Relaxed structures: WAsBr

In WAsBr, every As atom was replaced by P, Sb or Bi. Each began in the structure of WAsBr, and the atoms and the lattice relaxed within its symmetry.

WSbBr (P-6m2), unstable to distortion according to a learned potential, relaxed in PBE+D3(BJ) (VASP):
{"group": "P-6m2", "cell": {"a": 3.193, "c": 14.533}, "sites": [["Br", "2i", "2/3", "1/3", 0.3671], ["Sb", "2g", 0, 0, 0.1459], ["W", "1b", 0, 0, 0.5], ["W", "1e", "2/3", "1/3", 0]]}

WBiBr (P-6m2), unstable to distortion according to a learned potential, relaxed in PBE+D3(BJ) (VASP):
{"group": "P-6m2", "cell": {"a": 3.251, "c": 14.824}, "sites": [["Bi", "2g", 0, 0, 0.1497], ["Br", "2i", "2/3", "1/3", 0.3709], ["W", "1b", 0, 0, 0.5], ["W", "1e", "2/3", "1/3", 0]]}

WSbBr (P-6m2), held on the lattice of WAsBr, relaxed in PBE+D3(BJ) (VASP):
{"group": "P-6m2", "cell": {"a": 3.125, "c": 13.586}, "sites": [["Br", "2i", "2/3", "1/3", 0.3595], ["Sb", "2g", 0, 0, 0.154], ["W", "1b", 0, 0, 0.5], ["W", "1e", "2/3", "1/3", 0]]}
